Relaxed structures: Co2NiCu2Al5

In Co2NiCu2Al5, every Co atom was replaced by Ag, Ir or Pt. Each began in the structure of Co2NiCu2Al5, and the atoms and the lattice relaxed within its symmetry.

Ag2NiCu2Al5 (Cm), relaxed in r2SCAN:
{"group": "Cm", "cell": {"a": 12.302, "b": 4.108, "c": 7.175, "beta": 124.45}, "sites": [["Ag", "2a", 0.2547, 0, 0.255], ["Ag", "2a", 0.3964, 0.5, 0.2235], ["Al", "2a", 0.0104, 0.5, 0.5123], ["Al", "2a", 0.1117, 0.5, 0.9746], ["Al", "2a", 0.1638, 0, 0.4951], ["Al", "2a", 0.3488, 0.5, 0.5656], ["Al", "2a", 0.368, 0, 0.9529], ["Cu", "2a", 0.1097, 0, 0.7782], ["Cu", "2a", 0.4969, 0.5, 0.9864], ["Ni", "2a", 0.2395, 0.5, 0.7565]]}

Ag2NiCu2Al5 (Cm), relaxed in PBEsol:
{"group": "Cm", "cell": {"a": 12.294, "b": 4.105, "c": 7.113, "beta": 124.56}, "sites": [["Ag", "2a", 0.2556, 0, 0.2538], ["Ag", "2a", 0.3954, 0.5, 0.2237], ["Al", "2a", 0.0102, 0.5, 0.5107], ["Al", "2a", 0.1126, 0.5, 0.9782], ["Al", "2a", 0.162, 0, 0.4899], ["Al", "2a", 0.3485, 0.5, 0.565], ["Al", "2a", 0.3685, 0, 0.9538], ["Cu", "2a", 0.11, 0, 0.7781], ["Cu", "2a", 0.4978, 0.5, 0.9893], ["Ni", "2a", 0.2394, 0.5, 0.7574]]}

Ir2NiCu2Al5 (Cm), relaxed in PBEsol:
{"group": "Cm", "cell": {"a": 11.921, "b": 4.128, "c": 6.847, "beta": 123.17}, "sites": [["Al", "2a", 0.1329, 0.5, 0.2556], ["Al", "2a", 0.1688, 0, 0.8645], ["Al", "2a", 0.3403, 0.5, 0.1524], ["Al", "2a", 0.3659, 0, 0.7389], ["Al", "2a", 0.4936, 0, 0.4858], ["Cu", "2a", 0.0073, 0, 0.9937], ["Cu", "2a", 0.3986, 0.5, 0.5581], ["Ir", "2a", 0.0892, 0, 0.4302], ["Ir", "2a", 0.2475, 0.5, 0.7366], ["Ni", "2a", 0.2557, 0, 0.2842]]}

Pt2NiCu2Al5 (Cm), relaxed in PBEsol:
{"group": "Cm", "cell": {"a": 12.055, "b": 4.108, "c": 6.872, "beta": 123.27}, "sites": [["Al", "2a", 0.0074, 0.5, 0.5138], ["Al", "2a", 0.1266, 0.5, 0.2505], ["Al", "2a", 0.1594, 0, 0.8424], ["Al", "2a", 0.3346, 0.5, 0.1327], ["Al", "2a", 0.3697, 0, 0.7623], ["Cu", "2a", 0.1052, 0, 0.4436], ["Cu", "2a", 0.4929, 0.5, 0.0092], ["Ni", "2a", 0.2411, 0.5, 0.7147], ["Pt", "2a", 0.2546, 0, 0.26], ["Pt", "2a", 0.4086, 0.5, 0.5708]]}

Ir2NiCu2Al5 (Cm), held on the lattice of Co2NiCu2Al5, relaxed in r2SCAN:
{"group": "Cm", "cell": {"a": 11.687, "b": 4.007, "c": 6.644, "beta": 123.42}, "sites": [["Al", "2a", 0.0073, 0.5, 0.5128], ["Al", "2a", 0.1266, 0.5, 0.2485], ["Al", "2a", 0.1615, 0, 0.8467], ["Al", "2a", 0.3318, 0.5, 0.1335], ["Al", "2a", 0.3712, 0, 0.7589], ["Cu", "2a", 0.1019, 0, 0.4422], ["Cu", "2a", 0.4921, 0.5, 0.0087], ["Ir", "2a", 0.2528, 0, 0.2641], ["Ir", "2a", 0.4118, 0.5, 0.5722], ["Ni", "2a", 0.2431, 0.5, 0.7124]]}

Ir2NiCu2Al5 (Cm), held on the lattice of Co2NiCu2Al5, relaxed in PBEsol:
{"group": "Cm", "cell": {"a": 11.665, "b": 3.999, "c": 6.624, "beta": 123.37}, "sites": [["Al", "2a", 0.0076, 0.5, 0.5123], ["Al", "2a", 0.1251, 0.5, 0.2453], ["Al", "2a", 0.1605, 0, 0.8471], ["Al", "2a", 0.3325, 0.5, 0.1329], ["Al", "2a", 0.3721, 0, 0.7618], ["Cu", "2a", 0.1026, 0, 0.4432], ["Cu", "2a", 0.4926, 0.5, 0.0086], ["Ir", "2a", 0.2534, 0, 0.266], ["Ir", "2a", 0.4106, 0.5, 0.5709], ["Ni", "2a", 0.2431, 0.5, 0.7118]]}
